Relaxed structures: Si3N4

In Si3N4, one N atom in 16 (site 1 of 2) was replaced by C, O or Ge. All runs used one cell of 28 atoms, in which the atoms and the lattice relaxed.

C substituting for N (site 1 of 2) in Si3N4 (P63/m), 1 in 16, spin-polarized, relaxed in PBEsol (GPAW):
{"group": "P-6", "cell": {"a": 7.71, "c": 5.826}, "sites": [["C", "1e", "2/3", "1/3", 0], ["N", "1f", "2/3", "1/3", 0.5], ["N", "2h", "1/3", "2/3", 0.25], ["N", "3j", 0.0351, 0.3274, 0], ["N", "3k", 0.0296, 0.3343, 0.5], ["N", "6l", 0.3256, 0.2968, 0.2526], ["Si", "3j", 0.3962, 0.2252, 0], ["Si", "3k", 0.4051, 0.2302, 0.5], ["Si", "6l", 0.1755, 0.4073, 0.2508]]}

O substituting for N (site 1 of 2) in Si3N4 (P63/m), 1 in 16, relaxed in PBEsol (GPAW):
{"group": "P-6", "cell": {"a": 7.602, "c": 5.949}, "sites": [["N", "1a", 0, 0, 0], ["N", "2i", "2/3", "1/3", 0.2513], ["N", "3j", 0.0043, 0.6335, 0], ["N", "3k", 0.0021, 0.6366, 0.5], ["N", "6l", 0.0325, 0.3335, 0.2502], ["O", "1b", 0, 0, 0.5], ["Si", "3j", 0.1035, 0.2623, 0], ["Si", "3k", 0.105, 0.2724, 0.5], ["Si", "6l", 0.5069, 0.4344, 0.2499]]}

Ge substituting for N (site 1 of 2) in Si3N4 (P63/m), 1 in 16, spin-polarized, relaxed in PBEsol (GPAW):
{"group": "P-6", "cell": {"a": 7.892, "c": 5.822}, "sites": [["Ge", "1f", "2/3", "1/3", 0.5], ["N", "1e", "2/3", "1/3", 0], ["N", "2h", "1/3", "2/3", 0.2496], ["N", "3j", 0.0245, 0.6748, 0], ["N", "3k", 0.0461, 0.7221, 0.5], ["N", "6l", 0.3017, 0.0198, 0.2375], ["Si", "3j", 0.4051, 0.1764, 0], ["Si", "3k", 0.349, 0.1455, 0.5], ["Si", "6l", 0.1745, 0.7641, 0.2444]]}
